MoMn3O8 (P2/m)

The starting structure is that of MnO2 (P4_2/mnm), with 1/4 of the Mn replaced by Mo in one ordered arrangement.

PBE: plane-wave DFT (Quantum ESPRESSO), gave the structure
SevenNet-l3i5: machine-learned potential, relaxed for itself

Computing times, on virtual CPUs of a shared server
Method | k-points | One run
PBE (Quantum ESPRESSO) | 7×12×4 | 2.4 min on 16 CPUs
SevenNet-l3i5 | n/a | 1.5 s on 1 CPU
One run is the wall time to compute the 12-atom cell from scratch, at fixed geometry with those k-points, plus any analysis of its bands, orbitals and charges, which differs between methods.

The density of states is a broadened average over interpolated bands, and can be 20% or more from the value at the Fermi level itself. PBE often misses the gap of magnetic compounds like this one. The formation energy's elemental references include antiferromagnetic fcc Mn. Bulk MoMn3O8 was computed with one antiparallel order, which can lower its symmetry. At its relaxed geometry under PBE, the parallel order ends about 110 meV per magnetic atom higher, and no other order was tried.

The crystal is monoclinic (P2/m). Its primitive cell in POSCAR format:
MoMn3O8
1.0
4.5548 0 -0.002
0 2.8698 0
-0.141 0 9.0977
O Mn Mo
8 3 1
Direct
0.3122 0 0.1458
0.2193 0.5 0.3955
0.7088 0 0.3445
0.8133 0.5 0.0979
0.2912 0 0.6555
0.1867 0.5 0.9021
0.6878 0 0.8542
0.7807 0.5 0.6045
0 0 0
0.5084 0.5 0.2361
0.4916 0.5 0.7639
0 0 0.5

Property | Method and value
Formation energy (eV/atom) | PBE gives −1.769
Spin moment per atom (μB) | PBE gives 0.28
Volume per atom (Å³) | PBE gives 9.91, SevenNet-l3i5 gives 10.68
Bulk modulus (GPa) | SevenNet-l3i5 gives 149
Density of states within 0.4 eV of E_F (states/eV per atom) | PBE gives 0.36

It has no band gap in PBE, and the states at the Fermi level are mainly Mn d and Mo d.

At 0 K, SevenNet-l3i5 finds no imaginary vibration in a supercell of 48 atoms.